Relaxed structures: CuInSe2

Biaxial strain was applied to CuInSe2 in the (001) plane. Positive strain is tensile. The atoms and the rest of the lattice relaxed, so that the only stress is the imposed one.

CuInSe2 (P-4m2), relaxed in rSCAN (VASP):
{"group": "P-4m2", "cell": {"a": 4.125, "c": 5.775}, "sites": [["Cu", "1a", 0, 0, 0], ["In", "1c", 0.5, 0.5, 0.5], ["Se", "2g", 0, 0.5, 0.2206]]}

CuInSe2 (P-4m2), relaxed in LDA (SIESTA):
{"group": "P-4m2", "cell": {"a": 4.114, "c": 5.694}, "sites": [["Cu", "1a", 0, 0, 0], ["In", "1c", 0.5, 0.5, 0.5], ["Se", "2g", 0, 0.5, 0.2176]]}

CuInSe2 (P-4m2), -3% biaxial strain in the (001) plane, relaxed in r2SCAN (VASP):
{"group": "P-4m2", "cell": {"a": 4.002, "c": 6.0}, "sites": [["Cu", "1a", 0, 0, 0], ["In", "1c", 0.5, 0.5, 0.5], ["Se", "2g", 0, 0.5, 0.2227]]}

CuInSe2 (P-4m2), -3% biaxial strain in the (001) plane, relaxed in PBEsol (VASP):
{"group": "P-4m2", "cell": {"a": 3.98, "c": 5.963}, "sites": [["Cu", "1a", 0, 0, 0], ["In", "1c", 0.5, 0.5, 0.5], ["Se", "2g", 0, 0.5, 0.2191]]}

CuInSe2 (P-4m2), -3% biaxial strain in the (001) plane, relaxed in rSCAN (VASP):
{"group": "P-4m2", "cell": {"a": 4.002, "c": 5.999}, "sites": [["Cu", "1a", 0, 0, 0], ["In", "1c", 0.5, 0.5, 0.5], ["Se", "2g", 0, 0.5, 0.2228]]}

CuInSe2 (P-4m2), -3% biaxial strain in the (001) plane, relaxed in LDA (SIESTA):
{"group": "P-4m2", "cell": {"a": 3.991, "c": 5.928}, "sites": [["Cu", "1a", 0, 0, 0], ["In", "1c", 0.5, 0.5, 0.5], ["Se", "2g", 0, 0.5, 0.2201]]}

CuInSe2 (P-4m2), -1.5% biaxial strain in the (001) plane, relaxed in r2SCAN (VASP):
{"group": "P-4m2", "cell": {"a": 4.064, "c": 5.891}, "sites": [["Cu", "1a", 0, 0, 0], ["In", "1c", 0.5, 0.5, 0.5], ["Se", "2g", 0, 0.5, 0.2217]]}

CuInSe2 (P-4m2), -1.5% biaxial strain in the (001) plane, relaxed in PBEsol (VASP):
{"group": "P-4m2", "cell": {"a": 4.041, "c": 5.85}, "sites": [["Cu", "1a", 0, 0, 0], ["In", "1c", 0.5, 0.5, 0.5], ["Se", "2g", 0, 0.5, 0.2179]]}

CuInSe2 (P-4m2), -1.5% biaxial strain in the (001) plane, relaxed in rSCAN (VASP):
{"group": "P-4m2", "cell": {"a": 4.063, "c": 5.887}, "sites": [["Cu", "1a", 0, 0, 0], ["In", "1c", 0.5, 0.5, 0.5], ["Se", "2g", 0, 0.5, 0.2217]]}

CuInSe2 (P-4m2), -1.5% biaxial strain in the (001) plane, relaxed in LDA (SIESTA):
{"group": "P-4m2", "cell": {"a": 4.053, "c": 5.812}, "sites": [["Cu", "1a", 0, 0, 0], ["In", "1c", 0.5, 0.5, 0.5], ["Se", "2g", 0, 0.5, 0.2189]]}

CuInSe2 (P-4m2), +1.5% biaxial strain in the (001) plane, relaxed in r2SCAN (VASP):
{"group": "P-4m2", "cell": {"a": 4.188, "c": 5.662}, "sites": [["Cu", "1a", 0, 0, 0], ["In", "1c", 0.5, 0.5, 0.5], ["Se", "2g", 0, 0.5, 0.2195]]}

CuInSe2 (P-4m2), +1.5% biaxial strain in the (001) plane, relaxed in PBEsol (VASP):
{"group": "P-4m2", "cell": {"a": 4.164, "c": 5.619}, "sites": [["Cu", "1a", 0, 0, 0], ["In", "1c", 0.5, 0.5, 0.5], ["Se", "2g", 0, 0.5, 0.2154]]}

CuInSe2 (P-4m2), +1.5% biaxial strain in the (001) plane, relaxed in rSCAN (VASP):
{"group": "P-4m2", "cell": {"a": 4.187, "c": 5.66}, "sites": [["Cu", "1a", 0, 0, 0], ["In", "1c", 0.5, 0.5, 0.5], ["Se", "2g", 0, 0.5, 0.2195]]}

CuInSe2 (P-4m2), +1.5% biaxial strain in the (001) plane, relaxed in LDA (SIESTA):
{"group": "P-4m2", "cell": {"a": 4.176, "c": 5.574}, "sites": [["Cu", "1a", 0, 0, 0], ["In", "1c", 0.5, 0.5, 0.5], ["Se", "2g", 0, 0.5, 0.2163]]}

CuInSe2 (P-4m2), +3% biaxial strain in the (001) plane, relaxed in r2SCAN (VASP):
{"group": "P-4m2", "cell": {"a": 4.25, "c": 5.548}, "sites": [["Cu", "1a", 0, 0, 0], ["In", "1c", 0.5, 0.5, 0.5], ["Se", "2g", 0, 0.5, 0.2184]]}

CuInSe2 (P-4m2), +3% biaxial strain in the (001) plane, relaxed in PBEsol (VASP):
{"group": "P-4m2", "cell": {"a": 4.226, "c": 5.5}, "sites": [["Cu", "1a", 0, 0, 0], ["In", "1c", 0.5, 0.5, 0.5], ["Se", "2g", 0, 0.5, 0.214]]}

CuInSe2 (P-4m2), +3% biaxial strain in the (001) plane, relaxed in rSCAN (VASP):
{"group": "P-4m2", "cell": {"a": 4.249, "c": 5.545}, "sites": [["Cu", "1a", 0, 0, 0], ["In", "1c", 0.5, 0.5, 0.5], ["Se", "2g", 0, 0.5, 0.2183]]}

CuInSe2 (P-4m2), +3% biaxial strain in the (001) plane, relaxed in LDA (SIESTA):
{"group": "P-4m2", "cell": {"a": 4.238, "c": 5.453}, "sites": [["Cu", "1a", 0, 0, 0], ["In", "1c", 0.5, 0.5, 0.5], ["Se", "2g", 0, 0.5, 0.2149]]}

CuInSe2 (P-4m2), +3% biaxial strain in the (001) plane, other dimensions held, relaxed in r2SCAN (VASP):
{"group": "P-4m2", "cell": {"a": 4.25, "c": 5.778}, "sites": [["Cu", "1a", 0, 0, 0], ["In", "1c", 0.5, 0.5, 0.5], ["Se", "2g", 0, 0.5, 0.2215]]}

CuInSe2 (P-4m2), +3% biaxial strain in the (001) plane, other dimensions held, relaxed in PBEsol (VASP):
{"group": "P-4m2", "cell": {"a": 4.226, "c": 5.737}, "sites": [["Cu", "1a", 0, 0, 0], ["In", "1c", 0.5, 0.5, 0.5], ["Se", "2g", 0, 0.5, 0.2168]]}

CuInSe2 (P-4m2), +3% biaxial strain in the (001) plane, other dimensions held, relaxed in rSCAN (VASP):
{"group": "P-4m2", "cell": {"a": 4.249, "c": 5.776}, "sites": [["Cu", "1a", 0, 0, 0], ["In", "1c", 0.5, 0.5, 0.5], ["Se", "2g", 0, 0.5, 0.2214]]}

CuInSe2 (P-4m2), +3% biaxial strain in the (001) plane, other dimensions held, relaxed in LDA (SIESTA):
{"group": "P-4m2", "cell": {"a": 4.238, "c": 5.694}, "sites": [["Cu", "1a", 0, 0, 0], ["In", "1c", 0.5, 0.5, 0.5], ["Se", "2g", 0, 0.5, 0.2177]]}
